Relaxed structures: GaAlO3

In GaAlO3, every Ga atom was replaced by Sc, Y or Lu. Each began in the structure of GaAlO3, and the atoms and the lattice relaxed within its symmetry.

GaAlO3 (R32), relaxed in r2SCAN (our DFT code):
{"group": "R32", "cell": {"a": 4.876, "c": 13.211}, "sites": [["Al", "6c", 0, 0, 0.1029], ["Ga", "6c", 0, 0, 0.3956], ["O", "9d", 0, 0.7055, 0], ["O", "9e", 0, 0.3165, 0.5]]}

GaAlO3 (R32), relaxed in MS1 (VASP):
{"group": "R32", "cell": {"a": 4.89, "c": 13.255}, "sites": [["Al", "6c", 0, 0, 0.1028], ["Ga", "6c", 0, 0, 0.3958], ["O", "9d", 0, 0.7058, 0], ["O", "9e", 0, 0.3176, 0.5]]}

ScAlO3 (R32), relaxed in r2SCAN (our DFT code):
{"group": "R32", "cell": {"a": 5.067, "c": 13.574}, "sites": [["Al", "6c", 0, 0, 0.1027], ["O", "9d", 0, 0.7195, 0], ["O", "9e", 0, 0.3291, 0.5], ["Sc", "6c", 0, 0, 0.3939]]}

ScAlO3 (R32), relaxed in MS1 (VASP):
{"group": "R32", "cell": {"a": 5.098, "c": 13.649}, "sites": [["Al", "6c", 0, 0, 0.1022], ["O", "9d", 0, 0.721, 0], ["O", "9e", 0, 0.3294, 0.5], ["Sc", "6c", 0, 0, 0.3946]]}

YAlO3 (R32), relaxed in r2SCAN (our DFT code):
{"group": "R32", "cell": {"a": 5.349, "c": 13.766}, "sites": [["Al", "6c", 0, 0, 0.1018], ["O", "9d", 0, 0.7372, 0], ["O", "9e", 0, 0.3448, 0.5], ["Y", "6c", 0, 0, 0.389]]}

YAlO3 (R32), relaxed in MS1 (VASP):
{"group": "R32", "cell": {"a": 5.356, "c": 13.823}, "sites": [["Al", "6c", 0, 0, 0.102], ["O", "9d", 0, 0.7366, 0], ["O", "9e", 0, 0.345, 0.5], ["Y", "6c", 0, 0, 0.3888]]}

LuAlO3 (R32), relaxed in r2SCAN (our DFT code):
{"group": "R32", "cell": {"a": 5.253, "c": 13.769}, "sites": [["Al", "6c", 0, 0, 0.102], ["Lu", "6c", 0, 0, 0.3913], ["O", "9d", 0, 0.7319, 0], ["O", "9e", 0, 0.3396, 0.5]]}

LuAlO3 (R32), relaxed in PBEsol (our DFT code):
{"group": "R32", "cell": {"a": 5.248, "c": 13.77}, "sites": [["Al", "6c", 0, 0, 0.1022], ["Lu", "6c", 0, 0, 0.3913], ["O", "9d", 0, 0.7313, 0], ["O", "9e", 0, 0.3378, 0.5]]}

LuAlO3 (R32), relaxed in MS1 (VASP):
{"group": "R32", "cell": {"a": 5.265, "c": 13.797}, "sites": [["Al", "6c", 0, 0, 0.102], ["Lu", "6c", 0, 0, 0.3913], ["O", "9d", 0, 0.7317, 0], ["O", "9e", 0, 0.3403, 0.5]]}

LuAlO3 (R32), held on the lattice of GaAlO3, relaxed in r2SCAN (our DFT code):
{"group": "R32", "cell": {"a": 4.876, "c": 13.211}, "sites": [["Al", "6c", 0, 0, 0.1025], ["Lu", "6c", 0, 0, 0.3941], ["O", "9d", 0, 0.7318, 0], ["O", "9e", 0, 0.3477, 0.5]]}

LuAlO3 (R32), held on the lattice of GaAlO3, relaxed in MS1 (VASP):
{"group": "R32", "cell": {"a": 4.89, "c": 13.255}, "sites": [["Al", "6c", 0, 0, 0.1026], ["Lu", "6c", 0, 0, 0.3942], ["O", "9d", 0, 0.7317, 0], ["O", "9e", 0, 0.3481, 0.5]]}
